Relaxed structures: BaTiO3

Biaxial strain was applied to BaTiO3 in the (001) plane. Positive strain is tensile. The atoms and the rest of the lattice relaxed, so that the only stress is the imposed one.

BaTiO3 (P4mm), -1.5% biaxial strain in the (001) plane, relaxed in PBEsol (VASP) (doubtful):
{"group": "P4mm", "cell": {"a": 3.9, "c": 4.124}, "sites": [["Ba", "1b", 0.5, 0.5, 0.4137], ["O", "1a", 0, 0, 0.4518], ["O", "2c", 0, 0.5, 0.9389], ["Ti", "1a", 0, 0, 0.8968]]}

BaTiO3 (P4mm), -0.75% biaxial strain in the (001) plane, relaxed in PBEsol (VASP) (doubtful):
{"group": "P4mm", "cell": {"a": 3.93, "c": 4.076}, "sites": [["Ba", "1b", 0.5, 0.5, 0.4163], ["O", "1a", 0, 0, 0.4485], ["O", "2c", 0, 0.5, 0.9374], ["Ti", "1a", 0, 0, 0.9004]]}

BaTiO3 (P4mm), +0.75% biaxial strain in the (001) plane, relaxed in PBEsol (VASP) (doubtful):
{"group": "P4mm", "cell": {"a": 3.989, "c": 4.001}, "sites": [["Ba", "1b", 0.5, 0.5, 0.42], ["O", "1a", 0, 0, 0.4429], ["O", "2c", 0, 0.5, 0.935], ["Ti", "1a", 0, 0, 0.9071]]}

BaTiO3 (P4mm), +1.5% biaxial strain in the (001) plane, relaxed in PBEsol (VASP):
{"group": "P4mm", "cell": {"a": 4.019, "c": 3.97}, "sites": [["Ba", "1b", 0.5, 0.5, 0.4213], ["O", "1a", 0, 0, 0.4407], ["O", "2c", 0, 0.5, 0.934], ["Ti", "1a", 0, 0, 0.9099]]}

BaTiO3 (P4mm), +1.5% biaxial strain in the (001) plane, other dimensions held, relaxed in PBEsol (VASP):
{"group": "P4mm", "cell": {"a": 4.019, "c": 4.037}, "sites": [["Ba", "1b", 0.5, 0.5, 0.4176], ["O", "1a", 0, 0, 0.4472], ["O", "2c", 0, 0.5, 0.936], ["Ti", "1a", 0, 0, 0.9033]]}
